NbBSi2 (R3m)

NbBSi2 was built from VBGe2 (R3m; itself made from SiGe by substitution) by replacing V by Nb, then replacing Ge by Si.

Method
VASP relaxed the cell in PBEsol, with PBE PAW potentials (B, Si, Nb_sv), a 520 eV cutoff, Gaussian smearing of 0.1 eV. A copy was also relaxed with the machine-learned potential PET-OMat-S and PBE (GPAW).

Computing times, on virtual CPUs of a shared server
Method | k-points | One run
PBEsol (VASP) | 14×14×14 | not given
PBE (GPAW) | 14×14×14 | 3.8 min on 4 CPUs
SCAN (GPAW) | 14×14×14 | 7.4 min on 8 CPUs
PET-OMat-S | n/a | under 1 s on 1 CPU
One run is the wall time to compute the 4-atom cell from scratch, at fixed geometry with those k-points, plus any analysis of its bands, orbitals and charges, which differs between methods.

The density of states is a broadened average over interpolated bands, and can be 20% or more from the value at the Fermi level itself. The Fermi velocity is from interpolated bands, which at times puts it 10 to 20% too low.

Structure
The crystal is trigonal, R3m (No. 160, hexagonal axes), with a = 3.120 Å, c = 19.393 Å. Its sites are B 3a (0, 0, 0.5556); Nb 3a (0, 0, 0.9622); Si 3a (0, 0, 0.4000), 3a (0, 0, 0.8323).

Properties
Property | PBEsol | PET-OMat-S | PBE
Formation energy (eV/atom) | 0.031 | 0.108 | 0.090
Volume per atom (Å³) | 13.63 | 13.83 | 13.94
Bulk modulus (GPa) | n/a | 140 | n/a
Density of states at E_F (states/eV per atom) | 0.41 | n/a | 0.42
Mean Fermi velocity (10⁵ m/s) | 5.3 | n/a | 5.3

It has no band gap in PBEsol, and the states at the Fermi level are mainly Nb d and Si p.

Stability
At 0 K, PET-OMat-S finds no imaginary vibration in a supercell of 16 atoms. In PBEsol it is unstable against its elements.